Trigonal CdHg3Zn4Te8 from first principles

CdHg3Zn4Te8 was derived from CdHg3Zn4S8 (P3m1; itself made from ZnS by substitution) by replacing S by Te.

Structure relaxed by r2SCAN in our DFT code. Also run on that structure: G0W0@r2SCAN (VASP).

Computing times, on virtual CPUs of a shared AMD EPYC server
Method | k-points | One run
r2SCAN (our DFT code) | 7×7×1 | 76 s on 2 CPUs
TASK (VASP) | 7×7×1 | not given
B1WC (VASP) | 4×4×1 | not given
HSE06 (our DFT code) | 4×4×1 | 89 s on 4 CPUs
G0W0@r2SCAN (VASP) | 3×3×1 | not given
One run is the wall time to compute the 16-atom cell from scratch, at fixed geometry with those k-points, plus any analysis of its bands, orbitals and charges, which differs between methods.

The G0W0@r2SCAN gap is rough, as its basis and k-mesh aren't fully converged. Spin-orbit coupling is left out of the properties listed below, though the crystal holds Hg and Te. For the thermal conductivity, force constants were fitted to randomly displaced supercells, with k-meshes of their own, for the phonons' Boltzmann equation with three-phonon, four-phonon and isotope scattering. The crystal is perfect, ordered and at its 0 K volume, and conduction and scattering by electrons are left out. With r2SCAN or PBEsol, half of about 90 measured crystals came within a fifth and nine in ten within a factor of 2, not counting the softest and most anharmonic, for which no value is given. Heat that tunnels between modes is added, by Wigner's formula. Where a gap was too narrow for Born charges, long-range dipole forces are left out, which in tests changed a value by up to about 10%. A random alloy can conduct several times less than an ordered one, and tens of times less if its masses differ widely.

Band gap (eV): r2SCAN gives 0.37, G0W0@r2SCAN gives 0.81
Formation energy (eV/atom): r2SCAN gives −0.403
Volume per atom (Å³): r2SCAN gives 31.92
Mean lattice thermal conductivity at 300 K (W/(m K)): r2SCAN gives 1.24

In r2SCAN the valence edge is mainly Te p; the conduction edge is mainly Hg s, Te s and Zn s. With a new fit of force constants to other supercells, with denser k-meshes, and a denser mesh of phonons, r2SCAN gives a mean lattice thermal conductivity at 300 K of 1.10 W/(m K). LDA in the program Quantum ESPRESSO disagrees on the band gap, giving 0.00 eV. PBEsol in our DFT code disagrees on the band gap, giving 0.00 eV. mBJ in the program VASP has no result, as it failed a test of convergence.

At 0 K, r2SCAN finds no imaginary vibration at the zone centre, though the machine-learned potential PET-OMat-S+D3(BJ) finds a vibration that is very soft or unstable.

The crystal is trigonal (P3m1). Its primitive cell in POSCAR format:
CdHg3Zn4Te8
1.0
4.4756 0 0
-2.2378 3.876 0
0 0 29.4399
Te Zn Cd Hg
8 4 1 3
Direct
0.3333 0.6667 0.5818
0 0 0.9797
0.6667 0.3333 0.2143
0 0 0.3474
0.6667 0.3333 0.8471
0.6667 0.3333 0.4648
0 0 0.7142
0.3333 0.6667 0.0974
0.6667 0.3333 0.1246
0.3333 0.6667 0.0073
0.6667 0.3333 0.3746
0.3333 0.6667 0.4921
0 0 0.8836
0.6667 0.3333 0.7513
0 0 0.2515
0 0 0.6188